Crystal record: SnHgZnTe3 (Cm)

SnHgZnTe3 was derived from CdHgZnTe3 (Cm; itself made from ZnTe by substitution) by replacing Cd by Sn.

VASP relaxed the cell in r2SCAN, with PBE PAW potentials (Zn, Sn_d, Te, Hg), a 450 eV cutoff, Gaussian smearing of 0.02 eV. That geometry also served for the hybrid HSE06@PBE (GPAW). A copy was also relaxed with PBEsol (VASP).

Computing times, on virtual CPUs of a shared server
Method | k-points | One run
r2SCAN (VASP) | 6×6×4 | not given
r2SCAN (GPAW) | 6×6×4 | 8.5 min on 8 CPUs
PBEsol (VASP) | 6×6×4 | not given
r2SCAN+rVV10 (VASP) | 6×6×4 | not given
HSE06@PBE (GPAW) | 3×3×3 | 4 min on 2 CPUs
One run is the wall time to compute the 6-atom cell from scratch, at fixed geometry with those k-points, plus any analysis of its bands, orbitals and charges, which differs between methods.

The cell's proportions changed by 25% as it relaxed. The HSE06@PBE k-mesh misses a band edge, which was reached by a step of 0.08 eV along the r2SCAN bands. Spin-orbit coupling is left out of the properties listed below, though the crystal holds Hg and Te. In r2SCAN, the conduction edge lies off the points of symmetry and was only roughly located, which at times puts the electron mass 10% or more off. In r2SCAN, the valence edge lies off the points of symmetry and was only roughly located, which at times puts the hole mass 10% or more off.

{"space_group": "Cm (No. 8)", "abc_angstrom": [14.081, 4.446, 7.065], "angles": [90, 108.9, 90], "sites": [["Zn", "2a", 0.3457, 0, 0.8663], ["Sn", "2a", 0.6893, 0, 0.1584], ["Te", "2a", 0.4914, 0, 0.2237], ["Te", "2a", 0.8363, 0, 0.6591], ["Te", "2a", 0.1532, 0, 0.8656], ["Hg", "2a", 0.9841, 0, 0.477]]}

Property | r2SCAN | HSE06@PBE | PBEsol
Band gap (eV) | 0.85 | 1.15 | 0.54
Formation energy (eV/atom) | −0.228 | n/a | −0.146
Volume per atom (Å³) | 34.87 | n/a | 33.30
Harmonic-mean electron mass (m_e) | 0.379 | n/a | 0.322
Harmonic-mean hole mass (m_e) | 0.55 | n/a | 0.47

In r2SCAN the gap is indirect; the valence edge is mainly Te p.

At 0 K, the machine-learned potential MACE-MPA-0+D3(BJ) finds almost no stiffness against one strain.